Relaxed structures: TiB2

Superlattices of TiB2 and TaB2 were built with (11-20) interfaces. Each has n planes of Ti and then n of Ta, and n was varied. Each stands free: its atoms and lattice relaxed, so the two kinds of layer share one in-plane lattice. The two pure crystals are given unstrained, in the same structure.

TiB2 (P6/mmm), relaxed in AM05 (SIESTA):
{"group": "P6/mmm", "cell": {"a": 3.029, "c": 3.181}, "sites": [["B", "2d", "1/3", "2/3", 0.5], ["Ti", "1a", 0, 0, 0]]}

TaTiB4 (Pmmm), 1 + 1 superlattice, relaxed in PBEsol (our DFT code):
{"group": "Pmmm", "cell": {"a": 3.057, "b": 3.226, "c": 5.295}, "sites": [["B", "2r", 0, 0.5, 0.3365], ["B", "2t", 0.5, 0.5, 0.1705], ["Ta", "1a", 0, 0, 0], ["Ti", "1d", 0.5, 0, 0.5]]}

TaTiB4 (Pmmm), 1 + 1 superlattice, relaxed in AM05 (SIESTA):
{"group": "Pmmm", "cell": {"a": 3.065, "b": 3.212, "c": 5.309}, "sites": [["B", "2r", 0, 0.5, 0.3359], ["B", "2t", 0.5, 0.5, 0.1698], ["Ta", "1a", 0, 0, 0], ["Ti", "1d", 0.5, 0, 0.5]]}

TaTiB4 (Pmma), 2 + 2 superlattice, relaxed in PBEsol (our DFT code):
{"group": "Pmma", "cell": {"a": 5.296, "b": 3.228, "c": 6.109}, "sites": [["B", "4j", 0.0825, 0.5, 0.1224], ["B", "4j", 0.0842, 0.5, 0.6281], ["Ta", "2e", 0.25, 0, 0.3744], ["Ti", "2e", 0.25, 0, 0.8751]]}
